Computed properties of TaMnTe4 (P2/m)

This crystal was modelled from IrMnTe4 (P2/m) by replacing Ir by Ta.

How was it computed?
The geometry is from r2SCAN+rVV10 (our DFT code, 500 eV cutoff) under symmetry constraints. Single-point runs followed with the hybrid HSE06 (our DFT code). Values from rVV10 (our DFT code) follow a separate relaxation.

Computing times, on virtual CPUs of a shared AMD EPYC server
Method | k-points | One run
r2SCAN+rVV10 (our DFT code) | 7×10×6 | 1.8 min on 2 CPUs
rVV10 (our DFT code) | 7×10×6 | 80 s on 2 CPUs
r2SCAN+SOC (VASP) | 7×10×6 | not given
HSE06 (our DFT code) | 6×8×5 | 70 s on 12 CPUs
PBEsol+DMFT (w2dynamics) | 10×6×6 | not given
One run is the wall time to compute the 6-atom cell from scratch, at fixed geometry with those k-points, plus any analysis of its bands, orbitals and charges, which differs between methods. DMFT's k-points and times are for primitive cells, which can have fewer atoms, and one run covers its bands and all the iterations of its loop.

A machine-learned potential finds that this structure, once disturbed, distorts and gains at least 18 meV per atom. r2SCAN+rVV10 tends to overstate a metal's moments. The formation energy's elemental references include antiferromagnetic fcc Mn. HSE06 tends to make a metal's bands too wide and its moments too large, so a GGA is often nearer to measurement. Bulk TaMnTe4 was computed with parallel spins. At its relaxed geometry under rVV10, the lower of two antiparallel starts ends about 20 meV per magnetic atom higher, and no other order was tried.

What does the calculation predict?
Method | Formation energy (eV/atom) | Spin moment per atom (μB) | Volume per atom (Å³) | Bulk modulus (GPa)
r2SCAN+rVV10 | −0.385 | 0.66 | 27.91 | n/a
HSE06 | n/a | 0.70 | n/a | n/a
rVV10 | −0.167 | 0.57 | 28.20 | 30

It has no band gap in r2SCAN+rVV10, and the states at the Fermi level are mainly Te p and Ta d. It has none in HSE06 either. r2SCAN-L in the program VASP has no result, as it failed a test of convergence. Dynamical mean-field theory (PBEsol+DMFT in w2dynamics; U = 6 eV and J = 0.76 eV on Mn d; a static U of 2 eV on Te p) describes the paramagnet at 600 K. Such results depend on U and J, and some true Mott insulators stay metals. The paramagnet is a bad metal, in which d electrons of Mn scatter too strongly to form quasiparticles, so it has no mass enhancement. It has unscreened d moments of up to 3.6 μB.

What is known of its stability?
At 0 K, r2SCAN+rVV10 finds no imaginary vibration at the zone centre.

Where are the atoms?
data_TaMnTe4
_symmetry_space_group_name_H-M 'P2/m'
_symmetry_Int_Tables_number 10
_cell_length_a 6.502
_cell_length_b 3.801
_cell_length_c 6.777
_cell_angle_alpha 90
_cell_angle_beta 90.53
_cell_angle_gamma 90
loop_
_atom_site_label
_atom_site_fract_x
_atom_site_fract_y
_atom_site_fract_z
Mn1 0 0 0
Te1 0.2619 0 0.3358
Te2 0.7528 0.5 0.1646
Ta1 0 0.5 0.5